Crystal record: Na3CrF6 (P21/c)

The starting structure is Materials Project mp-560929.

Method
VASP relaxed the atoms and the lattice in PBE+U, with PBE PAW potentials (F, Na_pv, Cr_pv), a 520 eV cutoff, Gaussian smearing of 0.05 eV, U = 3.7 eV on Cr d and 5×4×3 k-points along the computed cell's own vectors. r2SCAN was run once at that geometry, with no U, from the same starting spins. Its potential for Cr has the 3p shell in the core. The spins are collinear and spin–orbit coupling is left out, so no moment has an orbital part. An atom's moment is the part within a sphere round it, so the atoms' moments needn't add up to the cell's. In a test, such moments on V to Ni lay typically 0.2 to 0.4 μB from measured ordered moments. In a test, a search of spin orders like the one below ended with antiparallel spins for three in four known antiferromagnets, and with parallel ones for seven in eight ferromagnets.

Computing times, on virtual CPUs of a shared server
Method | k-points | Work | Runs | Total CPU time
PBE+U (VASP) | 5×4×3 | 1 cell of 20 atoms, relaxed | 3 | 93 min
r2SCAN (VASP) | 5×4×3 | 1 cell of 20 atoms, fixed geometry | 1 | 80 min
A total includes any relaxation, mostly from another method's geometry, and further runs for band edges, spin states, other properties or references, whose cells and meshes can differ.

The PBE+U formation energy is against the pure elements, each relaxed by the same method but with no U on Cr. It includes the fitted corrections of Wang et al. (2021) that the Materials Project uses: −0.462 eV for each F and −1.999 eV for each Cr. In a test on known compounds, such values lay typically 0.05 eV per atom from measured enthalpies, and over 0.18 in one case of ten. It doesn't show whether the crystal is stable against other compounds.

Results
Property | Method and value
Net spin moment of the 20-atom cell | PBE+U gives 6.00 μB, r2SCAN gives 6.00 μB
Formation energy | PBE+U gives −3.082 eV/atom
Volume | PBE+U gives 13.01 Å³ per atom

In PBE+U the state given has parallel spins, and a gap at the computed k-points. Its spins started with sizes of 4 μB on Cr. The crystal was first relaxed from a start with parallel spins, and one other pattern of signs was then tried at that geometry. The first state is the one given. The other had antiparallel spins that cancel, and lay within 1 meV per atom of Cr of it, above or below. So small a difference leaves the true order open. The relaxation kept the symmetry of the atoms and their starting spins. Any distortions of under 0.02 Å were then averaged out.

Structure
The crystal is monoclinic, P21/c (No. 14), with a = 5.567 Å, b = 5.800 Å, c = 9.761 Å, β = 124.3°. These and the sites are of the conventional cell, and the computed one has 20 atoms.

Element | Site | Position | Spin moment in PBE+U (μB) | Spin moment in r2SCAN (μB)
F | 4e | 0.2427, 0.7228, 0.0741 | 0.00 | 0.01
F | 4e | 0.3378, 0.1789, 0.0526 | 0.00 | 0.01
F | 4e | 0.1056, 0.0590, 0.2250 | 0.00 | 0.01
Na | 4e | 0.2739, 0.4433, 0.2564 | 0.00 | 0.00
Na | 2d | 1/2, 0, 1/2 | 0.00 | 0.00
Cr | 2a | 0, 0, 0 | 2.91 | 2.87